Relaxed structures: Sn8GePb7

Hydrostatic pressure was applied to Sn8GePb7. The atoms and the lattice relaxed at each pressure.

Sn8GePb7 (P-4), at 0.5 GPa, relaxed in r2SCAN (VASP):
{"group": "P-4", "cell": {"a": 6.653, "c": 13.324}, "sites": [["Ge", "1a", 0, 0, 0], ["Pb", "1d", 0.5, 0.5, 0.5], ["Pb", "2g", 0, 0.5, 0.7506], ["Pb", "4h", 0.2347, 0.7529, 0.1196], ["Sn", "1b", 0, 0, 0.5], ["Sn", "1c", 0.5, 0.5, 0], ["Sn", "2g", 0, 0.5, 0.2534], ["Sn", "4h", 0.2449, 0.2499, 0.3754]]}

Sn8GePb7 (P-4), at 0.5 GPa, relaxed in PBEsol (VASP):
{"group": "P-4", "cell": {"a": 6.615, "c": 13.27}, "sites": [["Ge", "1a", 0, 0, 0], ["Pb", "1d", 0.5, 0.5, 0.5], ["Pb", "2g", 0, 0.5, 0.7537], ["Pb", "4h", 0.2314, 0.7497, 0.1195], ["Sn", "1b", 0, 0, 0.5], ["Sn", "1c", 0.5, 0.5, 0], ["Sn", "2g", 0, 0.5, 0.2563], ["Sn", "4h", 0.2468, 0.7523, 0.6246]]}

Sn8GePb7 (P-4), at 1 GPa, relaxed in r2SCAN (VASP):
{"group": "P-4", "cell": {"a": 6.625, "c": 13.266}, "sites": [["Ge", "1a", 0, 0, 0], ["Pb", "1d", 0.5, 0.5, 0.5], ["Pb", "2g", 0, 0.5, 0.751], ["Pb", "4h", 0.2343, 0.7527, 0.1195], ["Sn", "1b", 0, 0, 0.5], ["Sn", "1c", 0.5, 0.5, 0], ["Sn", "2g", 0, 0.5, 0.2536], ["Sn", "4h", 0.2453, 0.2497, 0.3754]]}

Sn8GePb7 (P-4), at 1 GPa, relaxed in PBEsol (VASP):
{"group": "P-4", "cell": {"a": 6.583, "c": 13.207}, "sites": [["Ge", "1a", 0, 0, 0], ["Pb", "1d", 0.5, 0.5, 0.5], ["Pb", "2g", 0, 0.5, 0.7605], ["Pb", "4h", 0.2242, 0.7427, 0.1194], ["Sn", "1b", 0, 0, 0.5], ["Sn", "1c", 0.5, 0.5, 0], ["Sn", "2g", 0, 0.5, 0.2625], ["Sn", "4h", 0.2406, 0.7458, 0.6249]]}
